Relaxed structures: BaTiO3

One point defect at a time was put into strained BaTiO3: Ti vacancy; Ba vacancy. The perfect cell has 30 atoms. Its lattice was held, and the atoms relaxed.

BaTiO3 (Pmm2), under +1.5% of biaxial strain in the (100) plane, relaxed in PBEsol (Quantum ESPRESSO):
{"group": "Pmm2", "cell": {"a": 3.927, "b": 4.017, "c": 4.113}, "sites": [["Ba", "1d", 0.5, 0.5, 0.4144], ["O", "1a", 0, 0, 0.4535], ["O", "1b", 0, 0.5, 0.9347], ["O", "1c", 0.5, 0, 0.9405], ["Ti", "1a", 0, 0, 0.8969]]}

A neutral Ti vacancy in BaTiO3 (Pmm2), under +1.5% of biaxial strain in the (100) plane, 30-atom cell, spin-polarized, relaxed in PBEsol (Quantum ESPRESSO):
29
Lattice="-4.0166 -4.113 -3.9274 4.0166 -4.113 -3.9274 0 -8.226 3.9274" pbc="T T T"
O 0 -8.48 -5.723
O 0 -14.407 -3.865
Ti 0 -12.627 -3.934
O 0 -10.511 -3.895
O -2.012 -8.587 -3.89
Ti 0 -8.6 -3.921
O 2.012 -8.587 -3.89
O 0 -6.432 -3.921
O -1.852 -4.4 -3.925
Ti 0 -4.439 -3.927
O 1.852 -4.4 -3.925
Ba -2.08 -6.393 -2.052
Ba 2.08 -6.393 -2.052
O 0 -12.542 -1.961
O 0 -8.504 -1.967
O 0 -4.476 -1.957
Ba -2.007 -2.355 -1.965
Ba 2.007 -2.355 -1.965
Ba -2.082 -10.65 -1.878
Ba 2.082 -10.65 -1.878
O 0 -10.553 -0.009
Ti 0 -8.461 -0.027
O -2.014 -8.446 -0.04
O 2.014 -8.446 -0.04
O 0 -6.529 -0.019
Ti 0 -4.404 0.003
O 0 -2.626 -0.047
O 0 -8.563 1.794
O 0 -4.406 1.967

A neutral Ba vacancy in BaTiO3 (Pmm2), under +1.5% of biaxial strain in the (100) plane, 30-atom cell, spin-polarized, relaxed in PBEsol (Quantum ESPRESSO):
29
Lattice="-4.0166 -4.113 -3.9274 4.0166 -4.113 -3.9274 0 -8.226 3.9274" pbc="T T T"
O 0.037 -8.452 -5.893
Ti -0.029 -12.706 -3.962
O 2.008 -8.554 -3.962
O -0.034 -6.378 -3.965
O 2.008 -4.36 -3.956
O 0.002 -14.537 -3.914
O 0.028 -10.49 -3.897
Ti -0.009 -8.678 -3.946
O -2.008 -8.48 -3.901
Ti 0.036 -4.593 -3.897
O -2.008 -4.39 -3.924
Ba -2.008 -10.633 -1.977
Ba 2.008 -10.579 -1.954
O -0.034 -8.514 -1.968
Ba -2.008 -6.52 -1.974
O -0.037 -4.339 -1.966
Ba 2.008 -2.423 -1.974
O 0.001 -12.572 -1.945
Ba -2.008 -2.388 -1.94
O -0.002 -10.424 0.013
Ti 0.029 -8.593 -0.035
O -2.008 -8.461 0.006
O 2.008 -8.511 0.036
O -0.028 -6.377 0.03
Ti 0.009 -4.565 -0.019
O 0.034 -2.265 -0.037
Ti -0.036 -0.48 0.03
O -0.001 -8.459 1.982
O 0.034 -4.401 1.96
